Relaxed structures from a DFT study of interstitial Al in Te (P3121)

They can include metastable forms and reference structures, such as a clean host or a free molecule. Learned potentials proposed many of the starting structures, and made any amorphous part.

A periodic cell (AlTe117, charge +3), relaxed in r2SCAN+rVV10:
118
Lattice="11.1806 11.6192 5.9455 -11.1806 11.6192 -5.9455 -6.7084 11.6192 11.8911" pbc="T T T"
Te -10.103 11.624 -3.956
Te -5.044 8.704 -1.981
Te -7.524 12.746 -1.853
Te -5.035 16.589 -1.888
Te -9.609 16.622 -1.842
Te -5.058 6.683 0.019
Te -0.575 6.705 0.007
Te -7.345 10.611 0.018
Te -2.829 10.57 -0.018
Te -0.629 14.396 0.01
Te -5.074 14.459 0.045
Te -11.742 18.327 0
Te -7.275 18.36 0.023
Te -2.822 18.371 0.022
Te -0.643 22.2 -0.017
Te -9.551 14.493 0.075
Te -1.123 3.888 2.017
Te 1.212 7.741 1.976
Te -3.274 7.753 1.986
Te -5.526 11.633 1.978
Te -1.037 11.606 1.96
Te 3.448 11.613 1.982
Te -12.255 15.501 2.012
Te -7.724 15.522 2.033
Te -3.281 15.489 1.999
Te 1.166 15.476 1.966
Te -14.411 19.328 1.958
Te -9.911 19.336 1.994
Te 3.398 19.345 2.006
Te -5.483 19.368 2.009
Te -1.038 19.386 2.003
Te -3.276 23.221 1.979
Te 3.544 4.096 2.176
Te -0.573 8.788 3.939
Te -7.319 12.67 3.947
Te 1.651 12.667 3.945
Te -0.612 16.559 3.937
Te -2.887 4.947 3.992
Te -5.058 8.805 3.955
Te 3.909 8.782 3.956
Te -2.807 12.647 3.956
Te 6.131 12.648 3.971
Te -9.544 16.52 3.994
Te -5.068 16.518 3.982
Te 3.87 16.478 3.984
Te -11.726 20.3 3.96
Te -7.288 20.372 3.99
Te -2.837 20.412 3.967
Te 1.608 20.461 3.967
Te -5.064 24.249 3.964
Te -0.657 24.336 3.957
Te -2.731 10.577 5.914
Te 1.657 10.588 5.94
Te 6.14 10.565 5.938
Te -5.071 14.419 5.945
Te -0.578 14.5 5.907
Te -2.864 18.309 5.909
Te 1.65 18.377 5.92
Te -14.275 21.829 5.873
Te -0.591 22.258 5.928
Te -7.281 26.117 5.95
Te -9.538 14.439 5.961
Te 3.872 14.425 5.966
Te 8.341 14.452 5.95
Te -11.754 18.271 5.961
Te -7.321 18.29 5.959
Te -9.534 22.199 5.957
Te -5.057 22.201 5.954
Te -2.861 26.103 5.966
Al -13.552 25.193 6.156
Te -0.796 11.502 7.806
Te 1.198 15.608 7.83
Te -12.614 23.337 7.84
Te -5.627 11.576 7.875
Te 3.514 11.574 7.922
Te -7.746 15.478 7.93
Te -3.268 15.466 7.89
Te 5.649 15.498 7.931
Te -9.961 19.329 7.927
Te -5.527 19.319 7.949
Te -1.069 19.414 7.877
Te 3.434 19.412 7.899
Te -7.758 23.238 7.929
Te -3.277 23.255 7.927
Te 1.185 23.279 7.932
Te -5.502 27.109 7.922
Te -9.79 27.284 8.135
Te -0.595 16.897 9.662
Te -2.85 12.28 9.786
Te -4.984 16.626 9.83
Te 1.728 12.583 9.886
Te -7.298 12.662 9.909
Te -9.521 16.512 9.908
Te 3.88 16.561 9.911
Te -7.306 20.384 9.927
Te -2.849 20.48 9.913
Te 1.636 20.477 9.861
Te -9.543 24.245 9.907
Te -5.061 24.269 9.911
Te -0.603 24.313 9.921
Te -7.329 28.128 9.929
Te -2.844 28.135 9.945
Te -5.058 31.939 9.9
Te -0.142 14.832 11.692
Te 1.651 18.428 11.846
Te 3.805 22.193 11.839
Te 6.136 18.348 11.872
Te -2.771 18.418 11.871
Te -5.039 22.199 11.884
Te -0.589 22.241 11.893
Te -2.829 26.06 11.908
Te -5.094 29.875 11.923
Te -4.882 14.599 11.977
Te 3.413 19.404 13.846
Te -0.995 19.422 13.865
Te 1.198 23.245 13.88
Te -1.044 27.088 13.893
Te 1.65 20.423 15.854

A periodic cell (Te117), relaxed in r2SCAN+rVV10:
117
Lattice="11.1806 11.6192 5.9455 -11.1806 11.6192 -5.9455 -6.7084 11.6192 11.8911" pbc="T T T"
Te -9.996 11.62 -3.962
Te -5.067 8.783 -1.98
Te -7.303 12.651 -1.98
Te -9.539 16.523 -1.98
Te -5.067 16.527 -1.984
Te -5.064 6.718 -0.002
Te -0.592 6.715 0.002
Te -7.3 10.588 0.003
Te -2.829 10.587 0.001
Te -9.535 14.459 0.001
Te -5.061 14.465 -0.002
Te -0.598 14.459 0
Te -11.773 18.338 0
Te -7.307 18.337 -0.001
Te -2.83 18.334 0.001
Te -0.594 22.208 -0.002
Te -1.048 3.87 1.984
Te 3.425 3.874 1.982
Te -3.281 7.745 1.98
Te 1.187 7.747 1.984
Te -5.518 11.62 1.984
Te -1.047 11.618 1.981
Te 3.424 11.619 1.978
Te -12.228 15.491 1.982
Te -7.754 15.491 1.982
Te -3.281 15.493 1.982
Te 1.184 15.49 1.982
Te -14.463 19.365 1.981
Te -9.992 19.368 1.984
Te -5.522 19.365 1.979
Te -1.046 19.364 1.981
Te 3.425 19.363 1.981
Te -3.284 23.238 1.979
Te -2.832 4.904 3.966
Te -5.063 8.778 3.964
Te -0.597 8.781 3.964
Te 3.875 8.779 3.962
Te -7.303 12.648 3.967
Te -2.83 12.653 3.962
Te 1.643 12.653 3.962
Te 6.113 12.651 3.964
Te -9.537 16.524 3.964
Te -5.068 16.527 3.963
Te -0.594 16.524 3.967
Te 3.876 16.524 3.962
Te -11.779 20.398 3.964
Te -7.302 20.397 3.966
Te -2.83 20.399 3.961
Te 1.641 20.398 3.963
Te -5.068 24.271 3.961
Te -0.598 24.273 3.966
Te -7.298 10.583 5.947
Te -2.83 10.589 5.945
Te 1.643 10.589 5.944
Te 6.113 10.588 5.944
Te -9.538 14.462 5.946
Te -5.066 14.463 5.945
Te -0.591 14.459 5.947
Te 3.876 14.462 5.943
Te 8.351 14.461 5.946
Te -11.774 18.333 5.944
Te -7.301 18.336 5.947
Te -2.829 18.334 5.942
Te 1.645 18.335 5.946
Te -14.015 22.204 5.946
Te -9.541 22.204 5.943
Te -5.065 22.208 5.944
Te -0.593 22.209 5.947
Te -7.3 26.08 5.945
Te -2.832 26.078 5.949
Te -5.518 11.617 7.93
Te -1.049 11.616 7.928
Te 3.424 11.618 7.927
Te -7.756 15.497 7.927
Te -3.284 15.492 7.926
Te 1.19 15.491 7.929
Te 5.659 15.494 7.923
Te -9.995 19.364 7.928
Te -5.518 19.364 7.929
Te -1.05 19.365 7.925
Te 3.427 19.365 7.928
Te -12.232 23.238 7.926
Te -7.759 23.234 7.924
Te -3.283 23.237 7.927
Te 1.189 23.238 7.927
Te -9.991 27.11 7.927
Te -5.521 27.11 7.93
Te -2.832 12.65 9.911
Te -7.303 12.654 9.909
Te 1.64 12.65 9.908
Te -9.539 16.526 9.911
Te -5.068 16.523 9.91
Te -0.596 16.523 9.91
Te 3.877 16.525 9.909
Te -7.303 20.398 9.909
Te -2.828 20.397 9.909
Te 1.64 20.396 9.91
Te -9.54 24.267 9.909
Te -5.068 24.271 9.909
Te -0.595 24.27 9.91
Te -7.305 28.143 9.911
Te -2.83 28.141 9.909
Te -5.069 32.012 9.908
Te -5.067 14.462 11.894
Te -0.593 14.461 11.893
Te -2.829 18.335 11.892
Te 1.642 18.332 11.892
Te 6.116 18.332 11.89
Te -5.066 22.207 11.888
Te -0.592 22.206 11.891
Te -2.827 26.08 11.892
Te -5.066 29.951 11.892
Te -1.048 19.366 13.873
Te 3.425 19.362 13.872
Te 1.189 23.237 13.874
Te -1.047 27.111 13.873
Te 1.644 20.397 15.857

A periodic cell (AlTe117, charge +1), relaxed in r2SCAN+rVV10:
118
Lattice="11.1806 11.6192 5.9455 -11.1806 11.6192 -5.9455 -6.7084 11.6192 11.8911" pbc="T T T"
Te -10.117 11.638 -4.006
Te -5.021 16.293 -2.079
Te -5.085 8.749 -1.959
Te -7.195 12.488 -1.953
Te -9.51 16.518 -1.992
Al -4.984 13.853 -1.209
Te -2.904 18.423 -0.054
Te -0.706 22.245 -0.072
Te -5.081 6.691 0.014
Te -0.627 6.727 0.009
Te -7.514 10.247 0.044
Te -9.511 14.472 0.007
Te -11.789 18.329 0.006
Te -7.323 18.353 -0.025
Te -2.866 10.527 0.072
Te -0.63 14.502 0.08
Te -4.88 13.936 1.36
Te 3.435 3.886 1.947
Te -5.566 19.452 1.939
Te -1.105 19.454 1.91
Te -3.342 23.277 1.948
Te -1.053 3.893 1.968
Te -3.307 7.736 2.014
Te 1.173 7.746 1.983
Te -1.068 11.583 2.015
Te 3.415 11.641 1.981
Te -12.241 15.52 1.973
Te -7.816 15.533 2.03
Te 1.252 15.524 1.99
Te -14.444 19.383 2.028
Te -10.005 19.403 1.97
Te 3.394 19.404 1.965
Te -5.801 11.09 2.088
Te -3.171 16.031 2.101
Te 3.854 8.806 3.947
Te 6.091 12.735 3.92
Te -9.623 16.649 3.934
Te -2.867 20.435 3.946
Te 1.537 20.364 3.912
Te -7.353 20.475 3.928
Te -5.106 24.349 3.929
Te -0.655 24.3 3.945
Te -2.83 4.91 3.971
Te -0.602 8.775 3.972
Te -7.418 12.509 3.998
Te -2.859 12.571 3.981
Te 1.636 12.681 3.955
Te -0.436 16.581 4.032
Te 3.901 16.555 3.955
Te -5.121 16.807 4.008
Te -11.786 20.455 3.961
Te -5.119 8.631 4.063
Te -9.509 22.224 5.847
Te 1.614 10.609 5.927
Te 6.076 10.635 5.893
Te -9.55 14.535 5.892
Te 3.876 14.484 5.938
Te 8.335 14.493 5.926
Te -5.085 14.63 5.878
Te 1.554 18.265 5.902
Te -7.393 18.405 5.935
Te -2.859 18.386 5.948
Te -14.043 22.248 5.898
Te -0.689 22.229 5.928
Te -7.285 26.091 5.942
Te -2.84 10.572 5.976
Te -0.576 14.476 5.958
Te -11.811 18.398 5.962
Te -5.131 22.248 5.966
Te -2.842 26.084 5.954
Te -7.529 23.127 7.645
Te -12.168 23.158 7.822
Te -9.924 27.055 7.795
Te -5.572 11.652 7.902
Te -1.065 11.667 7.922
Te 3.42 11.656 7.876
Te 1.199 15.538 7.933
Te 5.663 15.507 7.933
Te -7.763 15.56 7.886
Te -3.328 15.556 7.903
Te 3.323 19.324 7.922
Te -9.997 19.404 7.935
Te -5.567 19.378 7.924
Te -1.071 19.406 7.928
Te 1.097 23.227 7.908
Te -3.293 23.292 7.992
Te -5.533 27.066 7.986
Te 1.646 12.721 9.845
Te -7.358 12.714 9.858
Te -2.884 12.709 9.877
Te -9.551 16.561 9.883
Te -5.106 16.573 9.901
Te -0.623 16.598 9.884
Te 3.883 16.566 9.926
Te -7.329 20.412 9.919
Te -2.87 20.424 9.913
Te 1.587 20.424 9.935
Te -9.462 24.193 9.947
Te -0.66 24.311 9.885
Te -7.332 28.122 9.946
Te -2.841 28.165 9.91
Te -5.094 32.074 9.905
Te -5.107 24.272 9.951
Te -0.592 14.485 11.801
Te -5.098 14.498 11.873
Te 1.637 18.35 11.896
Te -2.823 18.368 11.901
Te 3.807 22.128 11.949
Te -5.083 22.191 11.919
Te -0.639 22.238 11.875
Te -2.828 26.105 11.895
Te -5.1 30.004 11.873
Te 6.162 18.229 12.015
Te 1.151 23.338 13.823
Te 3.433 19.361 13.872
Te -1.054 19.457 13.864
Te -1.022 27.167 13.858
Te 1.639 20.509 15.795

A periodic cell (AlTe117, charge -1), relaxed in r2SCAN+rVV10:
118
Lattice="11.1806 11.6192 5.9455 -11.1806 11.6192 -5.9455 -6.7084 11.6192 11.8911" pbc="T T T"
Te -10.026 11.609 -3.961
Te -9.578 16.663 -2.052
Te -5.066 8.727 -1.968
Te -7.281 12.586 -2.004
Te -5.071 16.515 -1.997
Te -5.043 6.687 0.016
Te -0.637 6.706 -0.01
Te -7.32 10.565 0.005
Te -2.855 10.676 -0.029
Te -5.03 14.448 -0.012
Te -0.697 14.433 0.032
Te -7.286 18.308 0.031
Te -2.859 18.351 -0.018
Te -0.62 22.213 -0.01
Te -9.454 14.579 0.072
Te -11.79 18.164 0.079
Al -11.803 15.687 0.865
Te -1.064 3.85 1.911
Te -1.09 11.859 1.888
Te 3.377 3.876 1.974
Te -3.218 7.802 1.993
Te 1.088 7.755 2.018
Te 3.387 11.54 1.989
Te -5.525 11.597 1.977
Te -3.231 15.54 1.955
Te 1.071 15.524 2.033
Te -14.491 19.289 1.99
Te -10.007 19.265 2.008
Te 3.311 19.343 1.965
Te -5.504 19.372 1.998
Te -1.124 19.413 2.006
Te -3.369 23.235 1.996
Te -7.468 15.535 2.08
Te -11.959 15.568 3.406
Te -0.723 9.044 3.737
Te -2.835 4.928 3.859
Te 1.599 12.626 3.941
Te 6.082 12.611 3.947
Te -2.877 12.779 3.899
Te -5.213 24.22 3.938
Te -5.066 8.75 3.957
Te 3.853 8.721 3.984
Te -7.273 12.621 3.983
Te 3.786 16.494 3.993
Te -4.982 16.559 3.973
Te -0.687 16.572 4.004
Te -11.778 20.311 3.971
Te -7.29 20.384 3.987
Te -2.897 20.442 4.013
Te 1.587 20.404 3.966
Te -0.635 24.295 3.964
Te -8.997 16.658 4.129
Te 1.495 10.479 5.841
Te -2.826 10.601 5.835
Te -2.736 26.136 5.844
Te 6.086 10.549 5.932
Te 3.809 14.407 5.949
Te 8.323 14.413 5.907
Te -0.64 14.457 5.944
Te -14.035 22.168 5.913
Te -9.568 22.181 5.923
Te -7.346 26.074 5.921
Te -9.354 14.518 6.008
Te -5.033 14.471 5.96
Te -11.745 18.316 5.977
Te 1.608 18.346 5.959
Te -7.133 18.362 6.026
Te -2.85 18.398 6.012
Te -5.09 22.233 5.971
Te -0.639 22.239 5.966
Te 3.319 11.507 7.864
Te -5.489 11.602 7.907
Te -1.061 11.573 7.857
Te -3.252 15.499 7.946
Te 1.162 15.467 7.925
Te 5.61 15.451 7.907
Te -9.973 19.34 7.944
Te 3.434 19.365 7.916
Te -12.233 23.19 7.891
Te -7.766 23.237 7.89
Te -9.996 27.103 7.897
Te -5.575 27.107 7.931
Te -7.642 15.52 8.002
Te -1.009 19.378 7.986
Te 1.113 23.217 7.996
Te -3.293 23.265 7.954
Te -5.419 19.464 8.061
Te -9.564 24.308 9.844
Te -7.265 12.643 9.89
Te -2.825 12.6 9.87
Te 1.586 12.584 9.859
Te -9.543 16.495 9.904
Te -5.033 16.534 9.93
Te -0.602 16.492 9.919
Te 3.843 16.508 9.885
Te -7.322 20.418 9.935
Te 1.646 20.372 9.919
Te -5.128 24.225 9.92
Te -7.39 28.169 9.866
Te -5.114 32.032 9.875
Te -2.745 20.371 10.006
Te -0.624 24.075 10.064
Te -3.291 28.14 10.164
Te -5.072 14.425 11.875
Te -0.606 14.414 11.875
Te -2.822 18.242 11.943
Te 1.651 18.301 11.896
Te 6.106 18.3 11.875
Te -5.119 22.155 11.899
Te 3.868 22.174 11.898
Te -5.307 30.004 11.902
Te -0.604 21.947 11.976
Te -3.109 25.993 12.049
Te -1.056 19.235 13.943
Te 3.42 19.395 13.856
Te 1.16 23.227 13.854
Te -1.213 27.062 13.884
Te 1.639 20.428 15.826

A periodic cell (AlTe117, charge -3), relaxed in r2SCAN+rVV10:
118
Lattice="11.1806 11.6192 5.9455 -11.1806 11.6192 -5.9455 -6.7084 11.6192 11.8911" pbc="T T T"
Te -10.009 11.587 -3.958
Te -7.236 12.903 -2.429
Te -5.279 8.877 -1.871
Te -4.645 16.487 -1.811
Te -9.99 16.631 -1.768
Te -5.133 6.676 0.031
Te -2.892 10.514 0.016
Te -9.616 14.406 -0.037
Te -0.597 14.402 0.018
Te -7.184 18.399 -0.015
Te -0.675 22.15 0.036
Te -0.655 6.709 0.067
Te -7.366 10.465 0.055
Te -5.022 14.362 0.057
Te -2.71 18.23 0.081
Te -12.042 18.435 0.073
Te 3.4 11.597 1.946
Te -1.064 3.895 1.991
Te -3.377 7.752 2.002
Te -5.594 11.563 1.967
Te -1.114 11.622 1.991
Te -12.267 15.508 1.967
Te -7.835 15.471 1.956
Te 1.177 15.451 1.998
Te -10.093 19.341 1.972
Te -5.463 19.347 2.006
Te -14.567 19.369 2.022
Te -3.249 23.242 2.013
Te 1.003 7.884 2.056
Te -3.274 15.426 2.06
Te 3.397 19.33 2.062
Te -0.972 19.404 2.073
Te 3.507 5.209 2.642
Te -2.901 4.92 3.936
Te -0.566 24.286 3.936
Te -5.153 8.804 3.971
Te -0.787 8.904 4.006
Te 3.96 8.86 3.959
Te -7.343 12.615 3.967
Te 1.629 12.599 3.957
Te 6.072 12.62 3.972
Te -2.886 12.661 3.988
Te -9.566 16.507 3.969
Te -5.064 16.488 4.027
Te -0.599 16.51 3.971
Te 3.843 16.477 3.988
Te -7.298 20.331 3.981
Te -11.822 20.373 3.985
Te -2.813 20.416 3.986
Te -5.089 24.26 3.97
Te 1.681 20.398 4.081
Te 1.623 10.543 5.943
Te -0.643 14.416 5.94
Te -14.03 22.055 5.942
Te -7.294 26.021 5.935
Te -2.841 26.055 5.918
Te -2.926 10.62 5.994
Te 6.122 10.586 5.977
Te -5.081 14.427 6.012
Te 3.843 14.387 5.963
Te -9.55 14.455 5.971
Te 8.312 14.48 5.966
Te 1.643 18.214 6.003
Te -11.81 18.303 5.994
Te -7.289 18.292 5.987
Te -2.809 18.347 5.951
Te -9.515 22.075 5.96
Te -5.045 22.209 5.961
Te -0.588 22.083 6.055
Al -14.017 26.179 7.436
Te -1.077 11.576 7.95
Te 3.4 11.555 7.933
Te 5.631 15.411 7.923
Te 1.067 15.472 7.949
Te -0.97 19.482 7.862
Te -12.184 22.985 7.896
Te -7.748 23.146 7.928
Te 1.301 23.135 7.901
Te -3.25 23.317 7.899
Te -5.487 27.074 7.895
Te -5.631 11.602 7.986
Te -7.786 15.487 7.968
Te -3.252 15.483 7.986
Te 3.433 19.162 7.98
Te -5.519 19.332 7.974
Te -10.119 19.371 8.003
Te -9.781 27.017 8.06
Te -0.716 16.772 9.687
Te -2.789 20.515 9.804
Te -7.498 12.563 9.922
Te -2.861 12.582 9.947
Te 1.605 12.569 9.912
Te 3.825 16.5 9.885
Te -9.595 16.554 9.923
Te 1.642 20.304 9.915
Te -7.336 20.358 9.928
Te -9.531 24.181 9.912
Te -5.069 24.283 9.881
Te -0.518 24.277 9.867
Te -7.221 28.1 9.902
Te -2.862 28.126 9.907
Te -4.974 16.407 10.04
Te -5.171 31.982 9.97
Te -2.826 18.518 11.847
Te -0.604 22.226 11.849
Te -5.002 14.213 11.921
Te 1.571 18.238 11.875
Te 6.048 18.326 11.881
Te -5.115 22.195 11.86
Te 3.817 22.175 11.902
Te -2.846 26.046 11.885
Te -5.093 29.91 11.951
Te -0.545 14.487 12.064
Te -0.952 19.529 13.832
Te 3.391 19.298 13.868
Te 1.173 23.215 13.892
Te -1.078 27.069 13.887
Te 1.653 20.294 15.89

A periodic cell (AlTe117, atomic moments summing to 0.6 μB), relaxed in r2SCAN+rVV10:
118
Lattice="11.1806 11.6192 5.9455 -11.1806 11.6192 -5.9455 -6.7084 11.6192 11.8911" pbc="T T T"
Te -9.993 11.645 -3.987
Te -7.409 12.799 -2.011
Te -9.554 16.574 -2.007
Te -5.114 16.625 -2.021
Te -5.167 8.609 -1.942
Te -7.305 10.67 -0.068
Te -2.83 10.779 -0.085
Te -2.703 18.291 -0.077
Te -11.754 18.369 -0.056
Te -7.268 18.371 -0.061
Te -0.567 6.683 0.022
Te -9.576 14.522 -0.001
Te -0.587 14.54 -0.016
Te -5.152 14.558 -0.017
Te -0.57 22.181 -0.014
Te -5.114 6.607 0.051
Te -5.289 19.264 1.707
Te -3.307 7.766 1.934
Te -5.518 11.686 1.925
Te -1.067 11.689 1.937
Te -12.225 15.508 1.937
Te -9.893 19.298 1.892
Te -14.531 19.361 1.907
Te -0.993 3.847 1.995
Te 3.416 3.901 1.953
Te 1.206 7.784 1.963
Te 3.465 11.665 1.975
Te -7.76 15.533 1.974
Te -3.31 15.523 1.957
Te 1.204 15.528 1.965
Te -0.977 19.366 1.963
Te 3.387 19.353 1.958
Te -3.293 23.149 2.025
Te -2.817 4.917 3.932
Te -5.086 8.822 3.893
Te -0.616 8.82 3.916
Te 3.905 8.835 3.896
Te -7.308 12.679 3.921
Te -2.846 12.7 3.941
Te 1.64 12.713 3.93
Te -5.094 16.588 3.924
Te -0.603 16.555 3.942
Te -2.837 20.358 3.928
Te 1.62 20.445 3.927
Te -9.519 24.058 3.882
Te -0.603 24.291 3.949
Te 6.137 12.627 3.986
Te -9.559 16.489 3.98
Te 3.859 16.524 3.975
Te -11.696 20.236 4.006
Te -7.354 20.36 4.034
Te -5.091 24.218 3.987
Al -9.518 21.633 4.824
Te -7.294 10.605 5.904
Te -2.834 10.619 5.906
Te 1.657 10.601 5.854
Te -9.545 14.418 5.945
Te -5.09 14.498 5.913
Te -0.564 14.501 5.93
Te 3.898 14.451 5.94
Te -2.835 18.309 5.926
Te 1.63 18.372 5.911
Te -0.592 22.214 5.92
Te -2.819 26.09 5.901
Te -7.357 26.164 5.866
Te 6.14 10.491 5.96
Te 8.42 14.305 6.035
Te -11.973 17.994 5.979
Te -7.364 18.297 6.007
Te -13.978 22.234 5.953
Te -5.12 22.213 6.001
Te -9.38 21.7 7.391
Te 3.473 11.551 7.823
Te -5.544 27.175 7.829
Te -5.502 11.626 7.886
Te -1.016 11.618 7.883
Te -7.755 15.441 7.94
Te -3.289 15.481 7.895
Te 5.712 15.453 7.903
Te 1.209 15.578 7.891
Te -5.546 19.325 7.941
Te -1.049 19.368 7.892
Te 3.419 19.46 7.86
Te -3.223 23.235 7.906
Te 1.211 23.272 7.889
Te -10.035 27.215 7.886
Te -10.254 18.825 8.034
Te -12.302 23.296 7.987
Te -7.67 23.812 8.04
Te 3.922 16.613 9.816
Te 1.641 20.467 9.839
Te -2.907 28.1 9.839
Te -7.28 12.627 9.896
Te -2.788 12.645 9.883
Te -5.056 16.505 9.893
Te -0.59 16.541 9.87
Te -7.312 20.304 9.926
Te -2.819 20.41 9.873
Te -4.888 24.332 9.944
Te -0.569 24.286 9.88
Te -7.307 28.226 9.875
Te -5.075 32.032 9.861
Te -9.554 16.335 9.99
Te -9.595 24.6 9.965
Te 6.065 18.335 11.789
Te 1.643 18.368 11.806
Te -2.889 26.002 11.835
Te -5.09 29.964 11.85
Te -5.059 14.434 11.871
Te -0.593 14.478 11.859
Te -2.83 18.353 11.855
Te -5.016 22.24 11.879
Te -0.581 22.222 11.869
Te -1.027 19.392 13.813
Te 3.451 19.375 13.782
Te 1.2 23.229 13.876
Te -1.114 27.048 13.857
Te 1.699 20.392 15.797

A periodic cell (AlTe117, charge +2, atomic moments summing to 0.6 μB), relaxed in r2SCAN+rVV10:
118
Lattice="11.1806 11.6192 5.9455 -11.1806 11.6192 -5.9455 -6.7084 11.6192 11.8911" pbc="T T T"
Te -9.986 11.6 -3.944
Te -5.06 8.755 -1.961
Te -7.301 12.617 -1.953
Te -5.104 16.543 -1.975
Te -9.523 16.463 -1.937
Te -0.637 6.536 0.009
Te -5.049 6.692 0.019
Te -7.309 10.548 0.02
Te -2.823 10.579 0.005
Te -9.537 14.399 0.046
Te -5.087 14.467 0.006
Te -0.552 14.69 0
Te -11.774 18.348 -0.005
Te -7.311 18.329 0.033
Te -2.833 18.389 0.006
Te -0.578 22.198 0.004
Te -12.208 15.534 1.929
Te -14.416 19.472 1.944
Te -1.032 3.828 2.03
Te 3.44 3.816 2.015
Te -3.257 7.745 1.982
Te -5.518 11.614 1.98
Te -1.05 11.63 1.978
Te 3.406 11.571 2.003
Te -7.77 15.475 2.009
Te -3.382 15.543 2.021
Te -10.009 19.363 1.995
Te -5.554 19.378 2.027
Te -0.983 19.358 1.985
Te 3.503 19.362 1.977
Te -3.259 23.221 1.951
Te 1.182 7.656 2.067
Te 1.319 15.604 2.056
Te -5.051 8.843 3.92
Te -2.823 12.714 3.935
Te 6.113 12.718 3.946
Te -5.039 24.217 3.946
Te -2.844 4.918 3.985
Te -0.615 8.816 3.987
Te 3.889 8.775 3.99
Te 1.648 12.649 3.971
Te -7.315 12.656 3.961
Te -9.55 16.526 3.987
Te -0.554 16.534 3.984
Te 3.954 16.486 4.002
Te -5.139 16.565 4.01
Te 1.678 20.345 3.964
Te -11.831 20.36 3.956
Te -7.344 20.403 4.001
Te -2.789 20.373 3.954
Te -0.596 24.287 3.966
Te -7.29 10.592 5.938
Te -2.807 10.639 5.912
Te 6.113 10.592 5.919
Te -2.81 18.307 5.943
Te -4.971 22.109 5.858
Te -9.695 22.153 5.876
Te -2.834 26.094 5.946
Te 1.638 10.588 5.953
Te 3.901 14.405 5.987
Te 8.375 14.428 5.977
Te -9.522 14.482 5.984
Te -5.063 14.462 5.964
Te -0.57 14.457 5.953
Te -11.789 18.29 5.97
Te -7.315 18.312 5.969
Te 1.664 18.284 5.954
Te -14.037 22.192 5.96
Te -0.566 22.198 5.958
Te -7.401 25.92 5.961
Te -3.009 23.031 7.73
Te -5.515 11.627 7.926
Te -1.042 11.632 7.93
Te 3.437 11.598 7.933
Te -7.674 15.481 7.936
Te -3.25 15.475 7.937
Te 1.216 15.479 7.942
Te -9.994 19.348 7.94
Te -0.987 19.284 7.928
Te 3.443 19.305 7.947
Te -7.918 23.105 7.859
Te -12.246 23.203 7.945
Te -10.047 27.098 7.936
Te 5.672 15.444 7.973
Te -5.508 19.294 7.954
Te 1.241 23.224 7.985
Te -5.656 27.222 8.018
Te -5.21 23.313 9.664
Te -2.787 28.389 9.76
Te -2.834 12.644 9.919
Te -7.294 12.655 9.918
Te 1.635 12.666 9.906
Te -5.037 16.469 9.929
Te -0.592 16.492 9.922
Te -2.761 20.254 9.928
Te 1.659 20.339 9.92
Te -9.555 24.247 9.904
Te -0.598 24.227 9.919
Te -7.485 28.502 9.927
Te -5.051 32.09 9.899
Te 3.883 16.413 9.979
Te -9.443 16.543 9.961
Te -7.322 20.215 9.954
Al -5.183 25.805 10.281
Te -2.977 26.227 11.609
Te -5.055 14.405 11.919
Te -0.622 14.409 11.904
Te -2.809 18.224 11.929
Te 1.606 18.27 11.894
Te 6.16 18.439 11.852
Te -0.592 22.173 11.9
Te -5.005 30.034 11.876
Te -5.051 21.77 12.171
Te -1.045 19.341 13.895
Te 3.384 19.37 13.875
Te 1.181 23.246 13.87
Te -0.845 27.162 14.071
Te 1.6 20.478 15.861
